Computed properties of Ba2Ni4Sn3Bi (P-4m2)

This crystal was built from Ba2Pd4Sn3Bi (P-4m2) by replacing Pd by Ni.

Our DFT code relaxed the cell in r2SCAN, with our DFT code's soft PAW datasets, plane waves to 500 eV, Gaussian smearing of 0.1 eV. A copy was also relaxed with the hybrid HSE06 (our DFT code), PBEsol (our DFT code) and the machine-learned potential PET-OMat-S.

Computing times, on virtual CPUs of a shared AMD EPYC server
Method | k-points | One run
r2SCAN (our DFT code) | 6×6×3 | 1.7 min on 1 CPU
r2SCAN (GPAW) | 6×6×3 | not given
PBEsol (our DFT code) | 6×6×3 | 49 s on 1 CPU
r2SCAN (our DFT code, second run) | 6×6×3 | 56 s on 1 CPU
HSE06 (our DFT code) | 6×6×3 | 2.2 min on 4 CPUs
HISS (our DFT code) | 6×6×3 | 2.2 min on 4 CPUs
PET-OMat-S | n/a | under 1 s on 1 CPU
One run is the wall time to compute the 10-atom cell from scratch, at fixed geometry with those k-points, plus any analysis of its bands, orbitals and charges, which differs between methods.

A machine-learned potential finds that this structure, once disturbed, distorts and gains at least 6 meV per atom. The properties listed below are for a state with no moment on Ni. HSE06 tends to make a metal's bands too wide and its moments too large, so a GGA is often nearer to measurement. The density of states is a broadened average over interpolated bands, and can be 20% or more from the value at the Fermi level itself.

data_Ba2Ni4Sn3Bi
_symmetry_space_group_name_H-M 'P-4m2'
_symmetry_Int_Tables_number 115
_cell_length_a 4.643
_cell_length_b 4.643
_cell_length_c 10.485
_cell_angle_alpha 90
_cell_angle_beta 90
_cell_angle_gamma 90
loop_
_atom_site_label
_atom_site_fract_x
_atom_site_fract_y
_atom_site_fract_z
Ni1 0 0 0
Ni2 0.5 0.5 0
Ni3 0.5 0 0.3708
Sn1 0.5 0.5 0.5
Sn2 0.5 0 0.1124
Ba1 0 0.5 0.2421
Bi1 0 0 0.5

Property | r2SCAN | HSE06 | PBEsol | PET-OMat-S
Formation energy (eV/atom) | −0.341 | −0.378 | −0.380 | −0.336
Volume per atom (Å³) | 22.61 | 22.52 | 21.85 | 23.01
Density of states at E_F (states/eV per atom) | 0.65 | 0.40 | 0.69 | n/a

It has no band gap in r2SCAN. It has none in HSE06 or HISS either.

At 0 K, PBEsol finds it unstable, with imaginary vibration at the zone centre (down to 43i cm⁻¹).